Relaxed structures: CeAg2In

In CeAg2In, one In atom in 8 was replaced by Ga, Sn or Pb. All runs used one cell of 32 atoms, in which the atoms and the lattice relaxed.

Pb substituting for In in CeAg2In (Fm-3m), 1 in 8, spin-polarized, relaxed in PBEsol:
{"group": "Fm-3m", "cell": {"a": 14.029}, "sites": [["Ag", "32f", 0.1239, 0.1239, 0.1239], ["Ag", "32f", 0.1284, 0.1284, 0.3716], ["Ce", "8c", 0.25, 0.25, 0.25], ["Ce", "24e", 0, 0, 0.2524], ["In", "4a", 0, 0, 0], ["In", "24d", 0, 0.25, 0.25], ["Pb", "4b", 0, 0, 0.5]]}
